Relaxed structures: GaB2NAs2

One point defect at a time was put into GaB2NAs2: B vacancy (next to 1 N); B-on-Ga antisite. The perfect cell has 54 atoms. Its lattice was held, and the atoms relaxed.

A neutral B vacancy (next to 1 N) in GaB2NAs2 (P3m1), 54-atom cell, relaxed in r2SCAN:
{"group": "R3m", "cell": {"a": 9.979, "c": 24.594}, "sites": [["As", "9b", 0.1099, 0.2198, 0.5506], ["As", "9b", 0.11, 0.2199, 0.2182], ["As", "9b", 0.111, 0.2219, 0.8839], ["As", "9b", 0.221, 0.1105, 0.6633], ["As", "9b", 0.2212, 0.4425, 0.6626], ["As", "9b", 0.2219, 0.4438, 0.9965], ["B", "3a", 0, 0, 0.5176], ["B", "3a", 0, 0, 0.8525], ["B", "9b", 0.1106, 0.5553, 0.9679], ["B", "9b", 0.1107, 0.2214, 0.6338], ["B", "9b", 0.111, 0.2221, 0.9676], ["B", "18c", 0.0038, 0.3353, 0.8513], ["Ga", "9b", 0.2154, 0.1077, 0.0959], ["Ga", "9b", 0.2217, 0.1109, 0.7631], ["Ga", "9b", 0.2217, 0.4434, 0.096], ["N", "3a", 0, 0, 0.1119], ["N", "3a", 0, 0, 0.4546], ["N", "3a", 0, 0, 0.7893], ["N", "18c", 0.0001, 0.3336, 0.7888]]}

A neutral B vacancy (next to 1 N) in GaB2NAs2 (P3m1), 54-atom cell, relaxed in PBEsol:
{"group": "R3m", "cell": {"a": 9.951, "c": 24.562}, "sites": [["As", "9b", 0.1088, 0.2175, 0.2179], ["As", "9b", 0.11, 0.2199, 0.5506], ["As", "9b", 0.111, 0.222, 0.884], ["As", "9b", 0.2212, 0.1106, 0.663], ["As", "9b", 0.2213, 0.4426, 0.6626], ["As", "9b", 0.2219, 0.4439, 0.9964], ["B", "3a", 0, 0, 0.5176], ["B", "3a", 0, 0, 0.8525], ["B", "9b", 0.1107, 0.2215, 0.6337], ["B", "9b", 0.1108, 0.5554, 0.9677], ["B", "9b", 0.111, 0.222, 0.9676], ["B", "18c", 0.0037, 0.3353, 0.8514], ["Ga", "9b", 0.2159, 0.1079, 0.096], ["Ga", "9b", 0.2216, 0.1108, 0.7629], ["Ga", "9b", 0.2217, 0.4434, 0.0959], ["N", "3a", 0, 0, 0.1132], ["N", "3a", 0, 0, 0.4547], ["N", "3a", 0, 0, 0.7895], ["N", "18c", 0.0001, 0.3336, 0.7889]]}

A neutral B-on-Ga antisite in GaB2NAs2 (P3m1), 54-atom cell, relaxed in r2SCAN:
{"group": "R3m", "cell": {"a": 9.979, "c": 24.594}, "sites": [["As", "3a", 0, 0, 0.2269], ["As", "3a", 0, 0, 0.552], ["As", "3a", 0, 0, 0.8828], ["As", "9b", 0.2206, 0.1103, 0.1069], ["As", "9b", 0.2207, 0.4414, 0.4368], ["As", "9b", 0.2221, 0.4442, 0.1062], ["As", "18c", 0.0002, 0.3334, 0.8849], ["B", "3a", 0, 0, 0.3233], ["B", "9b", 0.1065, 0.2131, 0.4058], ["B", "9b", 0.1098, 0.5549, 0.4074], ["B", "9b", 0.1108, 0.2216, 0.0748], ["B", "9b", 0.2182, 0.1091, 0.1916], ["B", "9b", 0.2212, 0.4424, 0.5217], ["B", "9b", 0.2222, 0.4444, 0.19], ["Ga", "3a", 0, 0, 0.6517], ["Ga", "3a", 0, 0, 0.9841], ["Ga", "18c", 0.0074, 0.3377, 0.9844], ["N", "9b", 0.0947, 0.1894, 0.3418], ["N", "9b", 0.1091, 0.5546, 0.3438], ["N", "9b", 0.1108, 0.2217, 0.011]]}

A neutral B-on-Ga antisite in GaB2NAs2 (P3m1), 54-atom cell, relaxed in PBEsol:
{"group": "R3m", "cell": {"a": 9.951, "c": 24.562}, "sites": [["As", "3a", 0, 0, 0.2274], ["As", "3a", 0, 0, 0.5519], ["As", "3a", 0, 0, 0.8825], ["As", "9b", 0.2205, 0.1103, 0.1071], ["As", "9b", 0.2205, 0.4411, 0.4367], ["As", "9b", 0.2221, 0.4441, 0.1062], ["As", "18c", 0.0002, 0.3334, 0.8848], ["B", "3a", 0, 0, 0.3234], ["B", "9b", 0.1064, 0.2129, 0.4056], ["B", "9b", 0.1096, 0.5548, 0.4074], ["B", "9b", 0.1108, 0.2215, 0.0748], ["B", "9b", 0.2178, 0.1089, 0.1917], ["B", "9b", 0.2211, 0.4422, 0.5215], ["B", "9b", 0.2222, 0.4444, 0.1899], ["Ga", "3a", 0, 0, 0.6518], ["Ga", "3a", 0, 0, 0.984], ["Ga", "18c", 0.0075, 0.3382, 0.9844], ["N", "9b", 0.094, 0.1879, 0.3418], ["N", "9b", 0.1091, 0.5545, 0.3441], ["N", "9b", 0.1108, 0.2217, 0.0112]]}
